Monoclinic Ba3SrBi2In2S10 from first principles

Ba3SrBi2In2S10 was derived from Ba2BiInS5 (Cmc21) by replacing 25% of the Ba by Sr in an ordered pattern.

The DFT code relaxed the cell in r2SCAN, with the DFT code's soft PAW datasets, plane waves to 500 eV, Gaussian smearing of 0.02 eV. That geometry also served for the hybrid HSE06.

Computing times, on virtual CPUs of a shared AMD EPYC server
Method | k-points | One run
r2SCAN | 6×6×2 | 2.2 min on 2 CPUs
HSE06 | 3×3×1 | 50 s on 2 CPUs
DD-r2SCANH+SOC | 3×3×1 | 6.4 min on 6 CPUs
One run is the wall time to compute the 18-atom cell from scratch, at fixed geometry with those k-points, plus any analysis of its bands, orbitals and charges, which differs between methods. One run of DD-r2SCANH+SOC leaves out the run for its permittivity.

Spin-orbit coupling is left out of the properties listed below, though the crystal holds Bi. The formation energy's elemental references include the S8 molecule. A static permittivity above about 25 can be sensitive to the pseudopotential for Ba. Programs then differ by 10 to 40%, and two that agree can share an error.

Property | r2SCAN | HSE06
Band gap (eV) | 1.83 | 2.30
Formation energy (eV/atom) | −1.502 | n/a
Volume per atom (Å³) | 27.17 | n/a
Mean static permittivity | 30.6 | n/a

In r2SCAN the gap is indirect; the valence edge is mainly S p; the conduction edge is mainly In s and S p. r2SCAN+D4+SOC in a DFT program has no result, as its dispersion term jumps near this geometry.

At 0 K, r2SCAN finds no imaginary vibration at the zone centre.

data_Ba3SrBi2In2S10
_symmetry_space_group_name_H-M 'Cm'
_symmetry_Int_Tables_number 8
_cell_length_a 18.309
_cell_length_b 4.167
_cell_length_c 12.819
_cell_angle_alpha 90
_cell_angle_beta 90.7
_cell_angle_gamma 90
loop_
_atom_site_label
_atom_site_fract_x
_atom_site_fract_y
_atom_site_fract_z
S1 0.0432 0 0.6393
S2 0.9563 0 0.1338
S3 0.2793 0 0.0165
S4 0.7149 0 0.5213
S5 0.3146 0 0.3148
S6 0.6858 0 0.8202
S7 0.3584 0 0.6874
S8 0.64 0 0.1756
S9 0.5014 0 0.9173
S10 0.505 0 0.4092
In1 0.4433 0 0.2408
In2 0.5568 0 0.7461
Sr1 0.1117 0 0.0039
Ba1 0.8875 0 0.5013
Ba2 0.1306 0 0.3712
Ba3 0.8732 0 0.8777
Bi1 0.217 0 0.6662
Bi2 0.781 0 0.159